Relaxed structures: Si2GeSn

A uniaxial stress strained Si2GeSn along [010]. Positive strain is tensile. Indices refer to the conventional cell of the ordered crystal (Fmm2). The atoms and the rest of the lattice relaxed, so that the only stress is the imposed one.

Si2GeSn (Fmm2), -0.5% uniaxial strain along [010], relaxed in r2SCAN (VASP):
{"group": "Fmm2", "cell": {"a": 4.053, "b": 9.658, "c": 10.353}, "sites": [["Ge", "4a", 0, 0, 0.8348], ["Si", "8c", 0, 0.1848, 0.9931], ["Sn", "4a", 0, 0, 0.1789]]}

Si2GeSn (Fmm2), -0.5% uniaxial strain along [010], relaxed in PBEsol (Quantum ESPRESSO):
{"group": "Fmm2", "cell": {"a": 4.042, "b": 9.631, "c": 10.344}, "sites": [["Ge", "4a", 0, 0, 0.1652], ["Si", "8c", 0, 0.1847, 0.0067], ["Sn", "4a", 0, 0, 0.8213]]}

Si2GeSn (Fmm2), -0.5% uniaxial strain along [010], relaxed in PBE (CP2K):
{"group": "Fmm2", "cell": {"a": 4.095, "b": 9.763, "c": 10.513}, "sites": [["Ge", "4a", 0, 0, 0.1649], ["Si", "8c", 0, 0.185, 0.0068], ["Sn", "4a", 0, 0, 0.8216]]}

Si2GeSn (Fmm2), -1% uniaxial strain along [010], relaxed in r2SCAN (VASP):
{"group": "Fmm2", "cell": {"a": 4.056, "b": 9.61, "c": 10.372}, "sites": [["Ge", "4a", 0, 0, 0.8345], ["Si", "8c", 0, 0.1848, 0.9932], ["Sn", "4a", 0, 0, 0.1791]]}

Si2GeSn (Fmm2), -1% uniaxial strain along [010], relaxed in PBEsol (Quantum ESPRESSO):
{"group": "Fmm2", "cell": {"a": 4.045, "b": 9.583, "c": 10.364}, "sites": [["Ge", "4a", 0, 0, 0.8345], ["Si", "8c", 0, 0.1846, 0.9933], ["Sn", "4a", 0, 0, 0.1789]]}

Si2GeSn (Fmm2), -1% uniaxial strain along [010], relaxed in PBE (CP2K):
{"group": "Fmm2", "cell": {"a": 4.098, "b": 9.714, "c": 10.53}, "sites": [["Ge", "4a", 0, 0, 0.8348], ["Si", "8c", 0, 0.185, 0.9933], ["Sn", "4a", 0, 0, 0.1787]]}

Si2GeSn (Fmm2), -1.5% uniaxial strain along [010], relaxed in r2SCAN (VASP):
{"group": "Fmm2", "cell": {"a": 4.059, "b": 9.561, "c": 10.393}, "sites": [["Ge", "4a", 0, 0, 0.1658], ["Si", "8c", 0, 0.1847, 0.0068], ["Sn", "4a", 0, 0, 0.8206]]}

Si2GeSn (Fmm2), -1.5% uniaxial strain along [010], relaxed in PBEsol (Quantum ESPRESSO):
{"group": "Fmm2", "cell": {"a": 4.048, "b": 9.535, "c": 10.384}, "sites": [["Ge", "4a", 0, 0, 0.8342], ["Si", "8c", 0, 0.1846, 0.9933], ["Sn", "4a", 0, 0, 0.1791]]}

Si2GeSn (Fmm2), -1.5% uniaxial strain along [010], relaxed in PBE (CP2K):
{"group": "Fmm2", "cell": {"a": 4.102, "b": 9.665, "c": 10.547}, "sites": [["Ge", "4a", 0, 0, 0.1655], ["Si", "8c", 0, 0.185, 0.0067], ["Sn", "4a", 0, 0, 0.8211]]}

Si2GeSn (Fmm2), -1.5% uniaxial strain along [010], other dimensions held, relaxed in r2SCAN (VASP):
{"group": "Fmm2", "cell": {"a": 4.05, "b": 9.561, "c": 10.334}, "sites": [["Ge", "4a", 0, 0, 0.1657], ["Si", "8c", 0, 0.185, 0.0068], ["Sn", "4a", 0, 0, 0.8207]]}

Si2GeSn (Fmm2), -1.5% uniaxial strain along [010], other dimensions held, relaxed in PBEsol (Quantum ESPRESSO):
{"group": "Fmm2", "cell": {"a": 4.038, "b": 9.535, "c": 10.327}, "sites": [["Ge", "4a", 0, 0, 0.8343], ["Si", "8c", 0, 0.1848, 0.9933], ["Sn", "4a", 0, 0, 0.1791]]}

Si2GeSn (Fmm2), -1.5% uniaxial strain along [010], other dimensions held, relaxed in PBE (CP2K):
{"group": "Fmm2", "cell": {"a": 4.092, "b": 9.665, "c": 10.494}, "sites": [["Ge", "4a", 0, 0, 0.1654], ["Si", "8c", 0, 0.1852, 0.0067], ["Sn", "4a", 0, 0, 0.8212]]}
